Trigonal MnP2FeO6 from first principles

This crystal was derived from MnSb2FeO6 (R3; itself made from BiFeO3 by substitution) by replacing Sb by P.

Structure relaxed by PBE in the program VASP. Relaxed separately: the machine-learned potential SevenNet-l3i5.

Computing times, on virtual CPUs of a shared server
Method | k-points | One run
PBE (VASP) | 7×7×7 | 3 min on 16 CPUs
SevenNet-l3i5 | n/a | under 1 s on 1 CPU
One run is the wall time to compute the 10-atom cell from scratch, at fixed geometry with those k-points, plus any analysis of its bands, orbitals and charges, which differs between methods.

An atom moved by 1.5 Å as the cell relaxed, so its bonds may not be those that it was built with. The formation energy's elemental references include antiferromagnetic fcc Mn and orthorhombic P. Bulk MnP2FeO6 was computed with one antiparallel order, which can lower its symmetry. At its relaxed geometry under PBE, the parallel order ends about 55 meV per magnetic atom higher, and no other order was tried.

data_MnP2FeO6
_symmetry_space_group_name_H-M 'R3'
_symmetry_Int_Tables_number 146
_cell_length_a 5.621
_cell_length_b 5.621
_cell_length_c 17.037
_cell_angle_alpha 90
_cell_angle_beta 90
_cell_angle_gamma 120
loop_
_atom_site_label
_atom_site_fract_x
_atom_site_fract_y
_atom_site_fract_z
O1 0.378 0.1607 0.2387
O2 0.0327 0.564 0.0771
Mn1 0 0 0.7978
Fe1 0 0 0.2526
P1 0 0 0.3929
P2 0 0 0.9554

At 0 K, SevenNet-l3i5 finds it unstable, with imaginary vibration at the zone centre (down to 89i cm⁻¹).

Property | Method and value
Band gap (eV) | PBE gives 0.78
Formation energy (eV/atom) | PBE gives −1.561
Spin moment per atom (μB) | PBE gives 0.10
Volume per atom (Å³) | PBE gives 15.54, SevenNet-l3i5 gives 17.36

In PBE the valence edge is mainly Mn d and O p; the conduction edge is mainly Fe d.